Crystal record: AlInSe2 (I4/mcm)

This crystal was modelled from TlInSe2 (I4/mcm) by replacing Tl by Al.

Method
PBEsol: plane-wave DFT (VASP), gave the structure
PET-OMAD-S: machine-learned potential, relaxed for itself
LDA: plane-wave DFT (Quantum ESPRESSO), relaxed for itself

Computing times, on virtual CPUs of a shared Intel Xeon server
Method | k-points | One run
PBEsol (VASP) | 5×5×5 | not given
LDA (Quantum ESPRESSO) | 5×5×5 | 2.4 min on 2 CPUs
PET-OMAD-S | n/a | under 1 s on 1 CPU
One run is the wall time to compute the 8-atom cell from scratch, at fixed geometry with those k-points, plus any analysis of its bands, orbitals and charges, which differs between methods.

A machine-learned potential finds that this structure, once disturbed, distorts and gains at least 205 meV per atom.

Structure
The crystal is tetragonal (I4/mcm). Its primitive cell in POSCAR format:
AlInSe2
1.0
-3.8054 3.8054 3.291
3.8054 -3.8054 3.291
3.8054 3.8054 -3.291
Se In Al
4 2 2
Direct
0.6894 0.8106 0.5
0.8106 0.3106 0.1212
0.3106 0.1894 0.5
0.1894 0.6894 0.8788
0.25 0.75 0.5
0.75 0.25 0.5
0.75 0.75 0
0.25 0.25 0

Properties
Formation energy (eV/atom): PBEsol gives −0.201, PET-OMAD-S gives −0.215, LDA gives −0.211
Volume per atom (Å³): PBEsol gives 23.83, PET-OMAD-S gives 23.93, LDA gives 22.64
Highest TO phonon at Γ (cm⁻¹): PBEsol gives 232, PET-OMAD-S gives 234

It has no band gap in PBEsol.

Stability
At 0 K, PBEsol finds it unstable, with imaginary vibration at the zone centre (down to 108i cm⁻¹).